Relaxed structures: In5GaAl2N4P4

In In5GaAl2N4P4, every P atom was replaced by As or Sb. Each began in the structure of In5GaAl2N4P4, and the atoms and the lattice relaxed within its symmetry.

In5GaAl2N4As4 (Pm), relaxed in PBEsol (VASP):
{"group": "Pm", "cell": {"a": 6.576, "b": 3.778, "c": 12.666, "beta": 99.87}, "sites": [["Al", "1a", 0.5085, 0, 0.5236], ["Al", "1b", 0.0079, 0.5, 0.5243], ["As", "1a", 0.3311, 0, 0.9365], ["As", "1a", 0.8147, 0, 0.4458], ["As", "1b", 0.3159, 0.5, 0.4477], ["As", "1b", 0.7907, 0.5, 0.9311], ["Ga", "1b", 0.506, 0.5, 0.0264], ["In", "1a", 0.0107, 0, 0.0216], ["In", "1a", 0.2433, 0, 0.724], ["In", "1a", 0.7444, 0, 0.2354], ["In", "1b", 0.2466, 0.5, 0.2387], ["In", "1b", 0.7394, 0.5, 0.7214], ["N", "1a", 0.0642, 0, 0.193], ["N", "1a", 0.5581, 0, 0.6739], ["N", "1b", 0.0587, 0.5, 0.6755], ["N", "1b", 0.5598, 0.5, 0.1811]]}

In5GaAl2N4Sb4 (Pm), relaxed in PBEsol (VASP):
{"group": "Pm", "cell": {"a": 6.764, "b": 3.866, "c": 13.624, "beta": 99.43}, "sites": [["Al", "1a", 0.5142, 0, 0.5373], ["Al", "1b", 0.0132, 0.5, 0.538], ["Ga", "1b", 0.5074, 0.5, 0.0396], ["In", "1a", 0.0172, 0, 0.0328], ["In", "1a", 0.2414, 0, 0.7162], ["In", "1a", 0.7415, 0, 0.226], ["In", "1b", 0.2416, 0.5, 0.2291], ["In", "1b", 0.7392, 0.5, 0.7147], ["N", "1a", 0.0624, 0, 0.1915], ["N", "1a", 0.5598, 0, 0.6759], ["N", "1b", 0.0603, 0.5, 0.6772], ["N", "1b", 0.5597, 0.5, 0.1821], ["Sb", "1a", 0.3324, 0, 0.9322], ["Sb", "1a", 0.8123, 0, 0.4393], ["Sb", "1b", 0.3131, 0.5, 0.4409], ["Sb", "1b", 0.7843, 0.5, 0.9273]]}

In5GaAl2N4As4 (Pm), held on the lattice of In5GaAl2N4P4, relaxed in r2SCAN (VASP):
{"group": "Pm", "cell": {"a": 6.483, "b": 3.73, "c": 12.358, "beta": 99.99}, "sites": [["Al", "1a", 0.5081, 0, 0.5228], ["Al", "1b", 0.008, 0.5, 0.5235], ["As", "1a", 0.33, 0, 0.9367], ["As", "1a", 0.8151, 0, 0.4463], ["As", "1b", 0.3164, 0.5, 0.448], ["As", "1b", 0.7909, 0.5, 0.9307], ["Ga", "1b", 0.5058, 0.5, 0.0243], ["In", "1a", 0.0095, 0, 0.0207], ["In", "1a", 0.2436, 0, 0.7248], ["In", "1a", 0.7437, 0, 0.2353], ["In", "1b", 0.2472, 0.5, 0.2386], ["In", "1b", 0.7398, 0.5, 0.7214], ["N", "1a", 0.0645, 0, 0.1946], ["N", "1a", 0.5582, 0, 0.6744], ["N", "1b", 0.0593, 0.5, 0.6761], ["N", "1b", 0.56, 0.5, 0.1819]]}

In5GaAl2N4As4 (Pm), held on the lattice of In5GaAl2N4P4, relaxed in PBEsol (VASP):
{"group": "Pm", "cell": {"a": 6.46, "b": 3.714, "c": 12.352, "beta": 99.96}, "sites": [["Al", "1a", 0.5085, 0, 0.5233], ["Al", "1b", 0.0077, 0.5, 0.5242], ["As", "1a", 0.3319, 0, 0.9353], ["As", "1a", 0.8147, 0, 0.4452], ["As", "1b", 0.3156, 0.5, 0.4473], ["As", "1b", 0.7896, 0.5, 0.9302], ["Ga", "1b", 0.5053, 0.5, 0.0262], ["In", "1a", 0.0111, 0, 0.0209], ["In", "1a", 0.2431, 0, 0.7236], ["In", "1a", 0.7438, 0, 0.2348], ["In", "1b", 0.2467, 0.5, 0.2382], ["In", "1b", 0.7395, 0.5, 0.7207], ["N", "1a", 0.0646, 0, 0.1945], ["N", "1a", 0.5586, 0, 0.6755], ["N", "1b", 0.0593, 0.5, 0.6774], ["N", "1b", 0.56, 0.5, 0.1828]]}
